Relaxed structures: Mg4YPt2

Films of Mg4YPt2 with (001) faces were cut to different thicknesses. Each has the bulk's composition, and bare surfaces. Indices refer to the conventional cell of the ordered crystal (P42/mnm). The in-plane lattice was held at the bulk's, and all atoms relaxed.

The (001) surface of Mg4YPt2 (P42/mnm), 4.4 Å film, relaxed in r2SCAN:
14
Lattice="7.9311 0 0 0 7.9311 0 0 0 15.2238" pbc="T T F"
Mg 4.472 1.342 6.259
Mg 6.589 3.459 6.259
Mg 1.342 4.472 6.259
Mg 3.459 6.589 6.259
Y 0 0 7.026
Pt 2.093 2.093 6.995
Pt 5.838 5.838 6.995
Pt 6.058 1.873 8.229
Y 3.966 3.966 8.198
Pt 1.873 6.058 8.229
Mg 2.624 0.507 8.965
Mg 0.507 2.624 8.965
Mg 7.425 5.307 8.965
Mg 5.307 7.425 8.965

The (001) surface of Mg4YPt2 (P42/mnm), 4.4 Å film, relaxed in PBEsol:
14
Lattice="7.8871 0 0 0 7.8871 0 0 0 15.2238" pbc="T T F"
Mg 4.512 1.298 6.283
Mg 6.589 3.375 6.283
Mg 1.298 4.512 6.283
Mg 3.375 6.589 6.283
Pt 2.083 2.083 6.907
Pt 5.804 5.804 6.907
Y 0 0 7.09
Y 3.944 3.944 8.134
Pt 6.027 1.86 8.317
Pt 1.86 6.027 8.317
Mg 2.646 0.568 8.94
Mg 0.568 2.646 8.94
Mg 7.319 5.242 8.94
Mg 5.242 7.319 8.94

The (001) surface of Mg4YPt2 (P42/mnm), 6.7 Å film, relaxed in r2SCAN:
21
Lattice="7.9311 0 0 0 7.9311 0 0 0 17.4475" pbc="T T F"
Mg 4.596 1.303 6.489
Mg 6.628 3.335 6.489
Mg 1.303 4.596 6.489
Mg 3.335 6.628 6.489
Pt 2.033 2.033 6.619
Pt 5.898 5.898 6.619
Y 0 0 6.888
Mg 2.697 0.71 8.724
Pt 6.134 1.797 8.724
Mg 0.71 2.697 8.724
Y 3.966 3.966 8.724
Mg 7.221 5.234 8.724
Pt 1.797 6.134 8.724
Mg 5.234 7.221 8.724
Y 0 0 10.56
Pt 2.033 2.033 10.828
Pt 5.898 5.898 10.828
Mg 4.596 1.303 10.958
Mg 6.628 3.335 10.958
Mg 1.303 4.596 10.958
Mg 3.335 6.628 10.958

The (001) surface of Mg4YPt2 (P42/mnm), 6.7 Å film, relaxed in PBEsol:
21
Lattice="7.8871 0 0 0 7.8871 0 0 0 17.4475" pbc="T T F"
Mg 4.575 1.292 6.477
Mg 6.595 3.312 6.477
Mg 1.292 4.575 6.477
Mg 3.312 6.595 6.477
Pt 2.011 2.011 6.611
Pt 5.876 5.876 6.611
Y 0 0 6.916
Mg 2.691 0.715 8.724
Pt 6.099 1.788 8.724
Mg 0.715 2.691 8.724
Y 3.944 3.944 8.724
Mg 7.173 5.196 8.724
Pt 1.788 6.099 8.724
Mg 5.196 7.173 8.724
Y 0 0 10.532
Pt 2.011 2.011 10.837
Pt 5.876 5.876 10.837
Mg 4.575 1.292 10.971
Mg 6.595 3.312 10.971
Mg 1.292 4.575 10.971
Mg 3.312 6.595 10.971

The (001) surface of Mg4YPt2 (P42/mnm), 8.9 Å film, relaxed in r2SCAN:
28
Lattice="7.9311 0 0 0 7.9311 0 0 0 19.6713" pbc="T T F"
Mg 4.569 1.299 6.47
Mg 6.632 3.363 6.47
Mg 1.299 4.569 6.47
Mg 3.363 6.632 6.47
Pt 1.998 1.998 6.638
Pt 5.933 5.933 6.638
Y 0 0 6.941
Pt 6.101 1.83 8.62
Pt 1.83 6.101 8.62
Mg 2.677 0.721 8.782
Mg 0.721 2.677 8.782
Y 3.966 3.966 8.767
Mg 7.21 5.254 8.782
Mg 5.254 7.21 8.782
Y 0 0 10.904
Mg 4.686 1.289 10.889
Mg 6.642 3.245 10.889
Mg 1.289 4.686 10.889
Mg 3.245 6.642 10.889
Pt 2.135 2.135 11.052
Pt 5.796 5.796 11.052
Y 3.966 3.966 12.73
Pt 5.963 1.968 13.033
Pt 1.968 5.963 13.033
Mg 2.666 0.603 13.202
Mg 0.603 2.666 13.202
Mg 7.328 5.265 13.202
Mg 5.265 7.328 13.202

The (001) surface of Mg4YPt2 (P42/mnm), 8.9 Å film, relaxed in PBEsol:
28
Lattice="7.8871 0 0 0 7.8871 0 0 0 19.6713" pbc="T T F"
Mg 4.551 1.288 6.455
Mg 6.599 3.336 6.455
Mg 1.288 4.551 6.455
Mg 3.336 6.599 6.455
Pt 1.981 1.981 6.634
Pt 5.906 5.906 6.634
Y 0 0 6.982
Pt 6.067 1.821 8.62
Pt 1.821 6.067 8.62
Mg 2.669 0.723 8.784
Mg 0.723 2.669 8.784
Y 3.944 3.944 8.75
Mg 7.164 5.218 8.784
Mg 5.218 7.164 8.784
Y 0 0 10.921
Mg 4.666 1.275 10.887
Mg 6.613 3.221 10.887
Mg 1.275 4.666 10.887
Mg 3.221 6.613 10.887
Pt 2.123 2.123 11.051
Pt 5.764 5.764 11.051
Y 3.944 3.944 12.69
Pt 5.924 1.963 13.037
Pt 1.963 5.924 13.037
Mg 2.655 0.608 13.216
Mg 0.608 2.655 13.216
Mg 7.279 5.232 13.216
Mg 5.232 7.279 13.216

The (001) surface of Mg4YPt2 (P42/mnm), 11.1 Å film, relaxed in r2SCAN:
35
Lattice="7.9311 0 0 0 7.9311 0 0 0 21.895" pbc="T T F"
Mg 4.562 1.316 6.486
Mg 6.615 3.37 6.486
Mg 1.316 4.562 6.486
Mg 3.37 6.615 6.486
Pt 1.979 1.979 6.621
Pt 5.952 5.952 6.621
Y 0 0 6.969
Pt 6.102 1.829 8.641
Pt 1.829 6.102 8.641
Mg 2.689 0.72 8.779
Mg 0.72 2.689 8.779
Mg 7.212 5.242 8.779
Mg 5.242 7.212 8.779
Y 3.966 3.966 8.877
Y 0 0 10.948
Mg 4.717 1.292 10.948
Pt 2.217 2.217 10.948
Mg 6.639 3.214 10.948
Mg 1.292 4.717 10.948
Pt 5.714 5.714 10.948
Mg 3.214 6.639 10.948
Y 3.966 3.966 13.018
Mg 2.689 0.72 13.116
Mg 0.72 2.689 13.116
Mg 7.212 5.242 13.116
Mg 5.242 7.212 13.116
Pt 6.102 1.829 13.254
Pt 1.829 6.102 13.254
Y 0 0 14.926
Pt 1.979 1.979 15.274
Pt 5.952 5.952 15.274
Mg 4.562 1.316 15.409
Mg 6.615 3.37 15.409
Mg 1.316 4.562 15.409
Mg 3.37 6.615 15.409

The (001) surface of Mg4YPt2 (P42/mnm), 11.1 Å film, relaxed in PBEsol:
35
Lattice="7.8871 0 0 0 7.8871 0 0 0 21.895" pbc="T T F"
Mg 4.541 1.306 6.479
Mg 6.581 3.347 6.479
Mg 1.306 4.541 6.479
Mg 3.347 6.581 6.479
Pt 1.955 1.955 6.614
Pt 5.932 5.932 6.614
Y 0 0 7.008
Pt 6.07 1.817 8.647
Pt 1.817 6.07 8.647
Mg 2.681 0.724 8.782
Mg 0.724 2.681 8.782
Mg 7.163 5.206 8.782
Mg 5.206 7.163 8.782
Y 3.944 3.944 8.899
Y 0 0 10.948
Mg 4.702 1.277 10.948
Pt 2.219 2.219 10.948
Mg 6.61 3.186 10.948
Mg 1.277 4.702 10.948
Pt 5.668 5.668 10.948
Mg 3.186 6.61 10.948
Y 3.944 3.944 12.996
Mg 2.681 0.724 13.113
Mg 0.724 2.681 13.113
Mg 7.163 5.206 13.113
Mg 5.206 7.163 13.113
Pt 6.07 1.817 13.248
Pt 1.817 6.07 13.248
Y 0 0 14.887
Pt 1.955 1.955 15.281
Pt 5.932 5.932 15.281
Mg 4.541 1.306 15.416
Mg 6.581 3.347 15.416
Mg 1.306 4.541 15.416
Mg 3.347 6.581 15.416
